Relaxed structures: WAg

In WAg, every Ag atom was replaced by Li, Ir or Pt. Each began in the structure of WAg, and the atoms and the lattice relaxed within its symmetry.

WAg (Pmma), unstable to distortion according to a learned potential, relaxed in revTPSS (VASP):
{"group": "Pmma", "cell": {"a": 4.574, "b": 2.694, "c": 5.147}, "sites": [["Ag", "2f", 0.25, 0.5, 0.6389], ["W", "2e", 0.25, 0, 0.1333]]}

WAg (Pmma), unstable to distortion according to a learned potential, relaxed in LDA (SIESTA):
{"group": "Pmma", "cell": {"a": 4.564, "b": 2.679, "c": 5.119}, "sites": [["Ag", "2f", 0.25, 0.5, 0.6383], ["W", "2e", 0.25, 0, 0.1344]]}

WLi (Pmma), unstable to distortion according to a learned potential, relaxed in r2SCAN (VASP):
{"group": "Pmma", "cell": {"a": 4.657, "b": 2.552, "c": 5.412}, "sites": [["Li", "2f", 0.25, 0.5, 0.6156], ["W", "2e", 0.25, 0, 0.0941]]}

WLi (Pmma), unstable to distortion according to a learned potential, relaxed in PBE (VASP):
{"group": "Pmma", "cell": {"a": 4.652, "b": 2.577, "c": 5.372}, "sites": [["Li", "2f", 0.25, 0.5, 0.6201], ["W", "2e", 0.25, 0, 0.1009]]}

WLi (Pmma), unstable to distortion according to a learned potential, relaxed in LDA (SIESTA):
{"group": "Pmma", "cell": {"a": 4.513, "b": 2.529, "c": 5.262}, "sites": [["Li", "2f", 0.25, 0.5, 0.6232], ["W", "2e", 0.25, 0, 0.1119]]}

WPt (Pmma), relaxed in revTPSS (VASP):
{"group": "Pmma", "cell": {"a": 4.461, "b": 2.723, "c": 4.921}, "sites": [["Pt", "2f", 0.25, 0.5, 0.663], ["W", "2e", 0.25, 0, 0.1631]]}

WPt (Pmma), held on the lattice of WAg, relaxed in r2SCAN (VASP):
{"group": "Pmma", "cell": {"a": 4.605, "b": 2.719, "c": 5.232}, "sites": [["Pt", "2f", 0.25, 0.5, 0.6616], ["W", "2e", 0.25, 0, 0.159]]}

WPt (Pmma), held on the lattice of WAg, relaxed in PBE (VASP):
{"group": "Pmma", "cell": {"a": 4.642, "b": 2.733, "c": 5.251}, "sites": [["Pt", "2f", 0.25, 0.5, 0.6624], ["W", "2e", 0.25, 0, 0.1598]]}

WPt (Pmma), held on the lattice of WAg, relaxed in LDA (SIESTA):
{"group": "Pmma", "cell": {"a": 4.564, "b": 2.68, "c": 5.119}, "sites": [["Pt", "2f", 0.25, 0.5, 0.6614], ["W", "2e", 0.25, 0, 0.1615]]}
